Relaxed structures: TaPd3

Biaxial strain was applied to TaPd3 in the (110) plane. Positive strain is tensile. The atoms and the rest of the lattice relaxed, so that the only stress is the imposed one.

TaPd3 (I4/mmm), -0.5% biaxial strain in the (110) plane, relaxed in r2SCAN (VASP):
{"group": "Fmmm", "cell": {"a": 5.49, "b": 5.539, "c": 7.974}, "sites": [["Pd", "4b", 0, 0, 0.5], ["Pd", "8f", 0.25, 0.25, 0.25], ["Ta", "4a", 0, 0, 0]]}

TaPd3 (I4/mmm), -0.5% biaxial strain in the (110) plane, relaxed in PBEsol (GPAW):
{"group": "Fmmm", "cell": {"a": 5.457, "b": 5.506, "c": 7.917}, "sites": [["Pd", "4b", 0, 0, 0.5], ["Pd", "8f", 0.25, 0.25, 0.25], ["Ta", "4a", 0, 0, 0]]}

TaPd3 (I4/mmm), +0.5% biaxial strain in the (110) plane, relaxed in r2SCAN (VASP):
{"group": "Fmmm", "cell": {"a": 5.496, "b": 5.545, "c": 8.055}, "sites": [["Pd", "4b", 0, 0, 0.5], ["Pd", "8f", 0.25, 0.25, 0.25], ["Ta", "4a", 0, 0, 0]]}

TaPd3 (I4/mmm), +0.5% biaxial strain in the (110) plane, relaxed in PBEsol (GPAW):
{"group": "Fmmm", "cell": {"a": 5.464, "b": 5.512, "c": 7.997}, "sites": [["Pd", "4b", 0, 0, 0.5], ["Pd", "8f", 0.25, 0.25, 0.25], ["Ta", "4a", 0, 0, 0]]}

TaPd3 (I4/mmm), +1% biaxial strain in the (110) plane, relaxed in r2SCAN (VASP):
{"group": "Fmmm", "cell": {"a": 5.476, "b": 5.572, "c": 8.095}, "sites": [["Pd", "4b", 0, 0, 0.5], ["Pd", "8f", 0.25, 0.25, 0.25], ["Ta", "4a", 0, 0, 0]]}

TaPd3 (I4/mmm), +1% biaxial strain in the (110) plane, relaxed in PBEsol (GPAW):
{"group": "Fmmm", "cell": {"a": 5.445, "b": 5.539, "c": 8.037}, "sites": [["Pd", "4b", 0, 0, 0.5], ["Pd", "8f", 0.25, 0.25, 0.25], ["Ta", "4a", 0, 0, 0]]}

TaPd3 (I4/mmm), +1% biaxial strain in the (110) plane, other dimensions held, relaxed in r2SCAN (VASP):
{"group": "Fmmm", "cell": {"a": 5.517, "b": 5.572, "c": 8.095}, "sites": [["Pd", "4b", 0, 0, 0.5], ["Pd", "8f", 0.25, 0.25, 0.25], ["Ta", "4a", 0, 0, 0]]}

TaPd3 (I4/mmm), +1% biaxial strain in the (110) plane, other dimensions held, relaxed in PBEsol (GPAW):
{"group": "Fmmm", "cell": {"a": 5.485, "b": 5.539, "c": 8.037}, "sites": [["Pd", "4b", 0, 0, 0.5], ["Pd", "8f", 0.25, 0.25, 0.25], ["Ta", "4a", 0, 0, 0]]}
